Crystal record: LaY2PS2 (P1)

LaY2PS2 was modelled from Y3PS2 (Immm) by rearranging the P and S atoms into a pattern of space group C2/m, then replacing 33.3% of the Y by La in an ordered pattern.

r2SCAN: meta-GGA DFT (VASP), gave the structure
PBEsol: plane-wave DFT (VASP), relaxed for itself

Computing times, on virtual CPUs of a shared Intel Xeon server
Method | k-points | One run
r2SCAN (VASP) | 6×5×6 | 14 min on 16 CPUs
PBEsol (VASP) | 6×5×6 | 3.1 min on 16 CPUs
One run is the wall time to compute the 12-atom cell from scratch, at fixed geometry with those k-points, plus any analysis of its bands, orbitals and charges, which differs between methods.

The formation energy's elemental references include orthorhombic P and the S8 molecule. The density of states is a broadened average over interpolated bands, and can be 20% or more from the value at the Fermi level itself.

data_LaY2PS2
_symmetry_space_group_name_H-M 'P1'
_symmetry_Int_Tables_number 1
_cell_length_a 6.985
_cell_length_b 6.992
_cell_length_c 6.992
_cell_angle_alpha 60.04
_cell_angle_beta 80.48
_cell_angle_gamma 70.63
loop_
_atom_site_label
_atom_site_fract_x
_atom_site_fract_y
_atom_site_fract_z
P1 0.7516 0.7418 0.992
S1 0.2485 0.2738 0.9892
P2 0.7503 0.4159 0.6662
S2 0.2483 0.918 0.6648
S3 0.7481 0.0929 0.3427
S4 0.2538 0.5573 0.3454
La1 0.9984 0.9977 0.0027
Y1 0.509 0.5027 0.9913
La2 0.5015 0.8316 0.3281
Y2 0.9904 0.342 0.3337
Y3 0.9904 0.6647 0.6675
Y4 0.5098 0.1616 0.6764

Property | Method and value
Formation energy (eV/atom) | r2SCAN gives −2.220, PBEsol gives −2.027
Volume per atom (Å³) | r2SCAN gives 23.26, PBEsol gives 22.36
Density of states within 0.4 eV of E_F (states/eV per atom) | r2SCAN gives 0.38, PBEsol gives 0.39

It has no band gap in r2SCAN, and the states at the Fermi level are mainly Y d and La d.

At 0 K, the machine-learned potential PET-MAD-S 1.6 finds no imaginary vibration in a supercell of 48 atoms. Its r2SCAN energy of mixing from Y3PS2 and La3PS2 in the C2/m structure is +20 meV/atom.